Relaxed structures: Ag2ZnSiS4

In Ag2ZnSiS4, one Si atom in 4 was replaced by Ge or Sb. All runs used one cell of 32 atoms, in which the atoms and the lattice relaxed.

Ge substituting for Si in Ag2ZnSiS4 (Pc), 1 in 4, relaxed in HSE06:
32
Lattice="6.4569 -6.6273 -0.0025 -6.4542 -6.6246 0.0127 6.403 0.0047 -7.9881" pbc="T T T"
Ag 6.41 -5.619 -7.974
Si 3.156 -7.838 -7.942
Si 9.617 -7.837 -7.95
S 5.289 -7.932 -7.847
S 5.291 -1.315 -7.836
S 2.319 -8.691 -6.176
S 8.776 -8.697 -6.191
Ag 3.235 -11.1 -5.972
Ag 3.274 -4.465 -6
Zn 6.418 -8.688 -5.943
Zn 6.416 -2.1 -5.934
S 5.761 -10.959 -5.794
S 5.799 -4.383 -5.732
S 5.777 -7.446 -4.061
Ag 3.22 -7.653 -3.964
S -0.72 -7.524 -4.037
Ge -0.037 -5.406 -3.955
Si 6.423 -5.408 -3.961
Ag 3.181 -1.005 -3.978
S 2.182 -5.309 -3.862
S 2.102 -11.926 -3.84
S 5.588 -4.555 -2.195
S -0.9 -4.501 -2.123
Ag 0.062 -8.78 -1.958
Ag 0.06 -2.102 -1.977
Zn 3.204 -11.166 -1.914
Zn 3.233 -4.54 -1.926
S 2.583 -8.878 -1.725
S 2.584 -2.259 -1.728
S -3.904 -5.809 -0.052
S 2.562 -5.806 -0.067
Ag 0.001 -12.255 0.008

Ge substituting for Si in Ag2ZnSiS4 (Pc), 1 in 4, relaxed in PBEsol:
32
Lattice="6.3848 -6.5445 -0.0009 -6.3804 -6.5401 0.0157 6.3316 0.0067 -7.8105" pbc="T T T"
Si 3.118 -7.725 -7.763
Si 9.506 -7.723 -7.771
S 5.259 -7.809 -7.685
S 5.26 -1.272 -7.672
S 2.292 -8.603 -5.994
S 8.676 -8.609 -6.009
Ag 3.257 -4.383 -5.851
Ag 3.219 -10.939 -5.82
Zn 6.348 -8.589 -5.805
Zn 6.345 -2.083 -5.797
S 5.679 -10.825 -5.722
S 5.719 -4.334 -5.658
Ag 3.193 -7.554 -3.881
S -0.744 -7.472 -3.915
S 5.683 -7.393 -3.942
Si 6.345 -5.352 -3.873
Ge -0.039 -5.349 -3.868
Ag 3.154 -0.982 -3.899
S 2.107 -11.796 -3.766
S 2.193 -5.267 -3.792
S 5.521 -4.473 -2.106
S -0.889 -4.413 -2.031
Zn 3.174 -11.016 -1.864
Ag 0.08 -8.686 -1.901
Zn 3.194 -4.472 -1.88
Ag 0.075 -2.088 -1.918
S 2.538 -8.761 -1.735
S 2.537 -2.223 -1.743
Ag 0.015 -12.109 -0.007
S -3.886 -5.694 -0.02
S 2.504 -5.692 -0.037
Ag 0.016 -5.563 -0.001

Ge substituting for Si in Ag2ZnSiS4 (Pc), 1 in 4, relaxed in r2SCAN:
32
Lattice="6.4432 -6.5776 0.0037 -6.4388 -6.5733 0.0117 6.3841 0.007 -7.9433" pbc="T T T"
Si 3.144 -7.773 -7.894
Si 9.591 -7.772 -7.897
S 5.277 -7.865 -7.794
S 5.279 -1.302 -7.785
S 2.297 -8.629 -6.132
S 8.739 -8.635 -6.143
Ag 3.28 -4.431 -5.957
Ag 3.242 -11.02 -5.92
Zn 6.4 -8.622 -5.906
Zn 6.398 -2.084 -5.898
S 5.747 -10.874 -5.774
S 5.785 -4.349 -5.713
S -0.728 -7.485 -4.009
S 5.754 -7.407 -4.031
Ag 3.175 -1.008 -3.961
Ag 3.212 -7.614 -3.945
Ge -0.039 -5.366 -3.933
Si 6.404 -5.369 -3.934
S 2.099 -11.836 -3.809
S 2.183 -5.272 -3.837
S 5.56 -4.51 -2.174
S -0.91 -4.454 -2.104
Ag 0.075 -2.072 -1.957
Zn 3.199 -11.082 -1.899
Ag 0.077 -8.7 -1.934
Zn 3.223 -4.506 -1.916
S 2.576 -8.813 -1.722
S 2.577 -2.244 -1.73
S 2.553 -5.743 -0.06
Ag 0.008 -12.153 -0.006
S -3.901 -5.745 -0.049
Ag 0.014 -5.57 -0.001

Sb substituting for Si in Ag2ZnSiS4 (Pc), 1 in 4, spin-polarized, relaxed in HSE06:
32
Lattice="6.4847 -6.6955 0.0602 -6.5193 -6.7296 0.0101 6.4097 0.0589 -7.9746" pbc="T T T"
Ag 6.365 -12.382 -7.887
Si 3.085 -7.86 -7.888
Si 9.636 -7.868 -7.881
S 5.224 -7.898 -7.833
S 5.285 -1.275 -7.781
S 8.758 -8.759 -6.158
S 2.238 -8.676 -6.099
Zn 6.391 -8.669 -5.962
Ag 3.322 -4.445 -6.021
Ag 3.088 -11.106 -5.922
S 5.614 -10.883 -5.925
Zn 6.378 -2.191 -5.892
S 5.858 -4.488 -5.722
Sb -0.055 -5.556 -4.062
S 5.83 -7.51 -4
S -0.915 -7.922 -3.944
Ag 3.255 -7.677 -3.899
Si 6.469 -5.466 -3.914
Ag 3.072 -1.059 -3.933
S 2.091 -12.089 -3.786
S 2.39 -5.271 -3.809
S 5.679 -4.616 -2.127
S -0.978 -4.511 -2.069
Ag 0.035 -2.119 -1.958
Zn 3.145 -11.282 -1.832
Ag 0.08 -8.948 -1.845
Zn 3.34 -4.554 -1.826
S 2.597 -8.958 -1.684
S 2.565 -2.298 -1.639
Ag 0.04 -5.711 -0.056
S -3.981 -5.879 -0.033
S 2.587 -5.881 -0.025

Sb substituting for Si in Ag2ZnSiS4 (Pc), 1 in 4, spin-polarized, relaxed in PBEsol:
32
Lattice="6.4293 -6.6141 0.0292 -6.426 -6.6108 0.0316 6.3676 0.035 -7.8441" pbc="T T T"
Si 3.104 -7.759 -7.762
Si 9.568 -7.764 -7.773
S 5.251 -7.801 -7.734
S 5.281 -1.252 -7.673
S 8.711 -8.676 -6.037
S 2.274 -8.614 -5.973
S 5.605 -10.778 -5.916
Zn 6.374 -8.595 -5.88
Ag 3.328 -4.357 -5.895
Ag 3.154 -10.966 -5.786
Zn 6.359 -2.173 -5.827
S 5.8 -4.435 -5.684
S -0.876 -7.801 -3.894
S 5.772 -7.467 -3.944
Sb -0.054 -5.429 -3.915
Si 6.416 -5.413 -3.871
Ag 3.083 -1.031 -3.883
Ag 3.268 -7.628 -3.848
S 2.435 -5.281 -3.783
S 2.143 -11.93 -3.726
S 5.627 -4.541 -2.083
S -0.978 -4.373 -1.875
Ag 0.059 -2.078 -1.914
Zn 3.133 -11.1 -1.781
Ag 0.088 -8.801 -1.847
Zn 3.308 -4.493 -1.828
S 2.546 -8.823 -1.712
S 2.53 -2.267 -1.694
Ag 0.015 -12.275 0.039
S -3.939 -5.752 0.022
S 2.553 -5.748 -0.015
Ag 0.075 -5.641 -0.026

Sb substituting for Si in Ag2ZnSiS4 (Pc), 1 in 4, spin-polarized, relaxed in r2SCAN:
32
Lattice="6.4654 -6.6326 0.0874 -6.5188 -6.6849 -0.0032 6.3748 0.0761 -7.9004" pbc="T T T"
Ag 6.315 -12.276 -7.818
Si 3.038 -7.769 -7.795
Si 9.586 -7.784 -7.781
S 5.178 -7.811 -7.738
S 5.254 -1.261 -7.699
S 8.691 -8.687 -6.071
S 2.175 -8.571 -6.004
Ag 3.345 -4.403 -5.977
S 5.547 -10.782 -5.872
Zn 6.342 -8.595 -5.889
Ag 3.041 -10.981 -5.843
Zn 6.33 -2.168 -5.815
S 5.854 -4.454 -5.69
Sb -0.048 -5.54 -4.074
S -0.998 -7.88 -3.901
S 5.785 -7.452 -3.936
Si 6.443 -5.412 -3.861
Ag 2.999 -1.104 -3.871
Ag 3.22 -7.583 -3.842
S 2.405 -5.169 -3.763
S 2.067 -12.003 -3.739
S -0.995 -4.477 -2.09
S 5.662 -4.541 -2.078
Ag 0.038 -2.105 -1.945
Zn 3.129 -11.189 -1.815
Ag 0.088 -8.827 -1.83
Zn 3.345 -4.511 -1.78
S 2.582 -8.882 -1.669
S 2.543 -2.288 -1.592
Ag 0.051 -5.671 -0.123
S -3.99 -5.806 -0.038
S 2.576 -5.812 0.003
